Relaxed structures: KZrTe2

In KZrTe2, every Zr atom was replaced by Ti or Hf. Each began in the structure of KZrTe2, and the atoms and the lattice relaxed within its symmetry.

KZrTe2 (R3m), relaxed in PBEsol (our DFT code):
{"group": "R3m", "cell": {"a": 4.051, "c": 25.446}, "sites": [["K", "3a", 0, 0, 0], ["Te", "3a", 0, 0, 0.57], ["Te", "3a", 0, 0, 0.7662], ["Zr", "3a", 0, 0, 0.1682]]}

KZrTe2 (R3m), relaxed in LDA (GPAW):
{"group": "R3m", "cell": {"a": 4.001, "c": 25.002}, "sites": [["K", "3a", 0, 0, 0.9999], ["Te", "3a", 0, 0, 0.5708], ["Te", "3a", 0, 0, 0.7654], ["Zr", "3a", 0, 0, 0.1683]]}

KZrTe2 (R3m), relaxed in TM (VASP):
{"group": "R3m", "cell": {"a": 4.055, "c": 25.634}, "sites": [["K", "3a", 0, 0, 0.9999], ["Te", "3a", 0, 0, 0.2341], ["Te", "3a", 0, 0, 0.4299], ["Zr", "3a", 0, 0, 0.8318]]}

KZrTe2 (R3m), relaxed in HSE06 (our DFT code):
{"group": "R3m", "cell": {"a": 4.116, "c": 25.534}, "sites": [["K", "3a", 0, 0, 0.9999], ["Te", "3a", 0, 0, 0.5692], ["Te", "3a", 0, 0, 0.767], ["Zr", "3a", 0, 0, 0.1683]]}

KTiTe2 (R3m), spin-polarized, relaxed in PBEsol (our DFT code):
{"group": "R3m", "cell": {"a": 4.019, "c": 24.641}, "sites": [["K", "3a", 0, 0, 0.9996], ["Te", "3a", 0, 0, 0.2298], ["Te", "3a", 0, 0, 0.4344], ["Ti", "3a", 0, 0, 0.8318]]}

KTiTe2 (R3m), spin-polarized, relaxed in LDA (GPAW) (doubtful):
{"group": "R3m", "cell": {"a": 3.902, "c": 24.53}, "sites": [["K", "3a", 0, 0, 0.0002], ["Te", "3a", 0, 0, 0.5668], ["Te", "3a", 0, 0, 0.7692], ["Ti", "3a", 0, 0, 0.1682]]}

KTiTe2 (R3m), spin-polarized, relaxed in TM (VASP):
{"group": "R3m", "cell": {"a": 4.041, "c": 24.701}, "sites": [["K", "3a", 0, 0, 0.0004], ["Te", "3a", 0, 0, 0.5658], ["Te", "3a", 0, 0, 0.77], ["Ti", "3a", 0, 0, 0.1682]]}

KTiTe2 (R3m), spin-polarized, relaxed in HSE06 (our DFT code):
{"group": "R3m", "cell": {"a": 4.185, "c": 24.526}, "sites": [["K", "3a", 0, 0, 0.0007], ["Te", "3a", 0, 0, 0.5645], ["Te", "3a", 0, 0, 0.7712], ["Ti", "3a", 0, 0, 0.1679]]}

KHfTe2 (R3m), relaxed in PBEsol (our DFT code):
{"group": "R3m", "cell": {"a": 4.043, "c": 25.299}, "sites": [["Hf", "3a", 0, 0, 0.8318], ["K", "3a", 0, 0, 0], ["Te", "3a", 0, 0, 0.2329], ["Te", "3a", 0, 0, 0.431]]}

KHfTe2 (R3m), relaxed in LDA (GPAW):
{"group": "R3m", "cell": {"a": 3.993, "c": 24.865}, "sites": [["Hf", "3a", 0, 0, 0.1683], ["K", "3a", 0, 0, 0.9999], ["Te", "3a", 0, 0, 0.5699], ["Te", "3a", 0, 0, 0.7663]]}

KHfTe2 (R3m), relaxed in TM (VASP):
{"group": "R3m", "cell": {"a": 4.028, "c": 25.525}, "sites": [["Hf", "3a", 0, 0, 0.8318], ["K", "3a", 0, 0, 0.9998], ["Te", "3a", 0, 0, 0.2329], ["Te", "3a", 0, 0, 0.431]]}

KHfTe2 (R3m), relaxed in HSE06 (our DFT code):
{"group": "R3m", "cell": {"a": 4.11, "c": 25.401}, "sites": [["Hf", "3a", 0, 0, 0.1683], ["K", "3a", 0, 0, 0.9999], ["Te", "3a", 0, 0, 0.5684], ["Te", "3a", 0, 0, 0.7678]]}

KTiTe2 (R3m), held on the lattice of KZrTe2, spin-polarized, relaxed in r2SCAN (our DFT code):
{"group": "R3m", "cell": {"a": 4.154, "c": 25.417}, "sites": [["K", "3a", 0, 0, 0.9996], ["Te", "3a", 0, 0, 0.2282], ["Te", "3a", 0, 0, 0.4359], ["Ti", "3a", 0, 0, 0.8319]]}

KTiTe2 (R3m), held on the lattice of KZrTe2, spin-polarized, relaxed in PBEsol (our DFT code):
{"group": "R3m", "cell": {"a": 4.051, "c": 25.445}, "sites": [["K", "3a", 0, 0, 0.0005], ["Te", "3a", 0, 0, 0.5641], ["Te", "3a", 0, 0, 0.7717], ["Ti", "3a", 0, 0, 0.168]]}

KTiTe2 (R3m), held on the lattice of KZrTe2, spin-polarized, relaxed in LDA (GPAW):
{"group": "R3m", "cell": {"a": 4.001, "c": 25.002}, "sites": [["K", "3a", 0, 0, 0.0003], ["Te", "3a", 0, 0, 0.565], ["Te", "3a", 0, 0, 0.771], ["Ti", "3a", 0, 0, 0.1682]]}

KTiTe2 (R3m), held on the lattice of KZrTe2, spin-polarized, relaxed in TM (VASP):
{"group": "R3m", "cell": {"a": 4.055, "c": 25.635}, "sites": [["K", "3a", 0, 0, 0.9994], ["Te", "3a", 0, 0, 0.2286], ["Te", "3a", 0, 0, 0.4356], ["Ti", "3a", 0, 0, 0.832]]}

KTiTe2 (R3m), held on the lattice of KZrTe2, spin-polarized, relaxed in HSE06 (our DFT code):
{"group": "R3m", "cell": {"a": 4.116, "c": 25.534}, "sites": [["K", "3a", 0, 0, 0.9991], ["Te", "3a", 0, 0, 0.2281], ["Te", "3a", 0, 0, 0.4362], ["Ti", "3a", 0, 0, 0.8322]]}
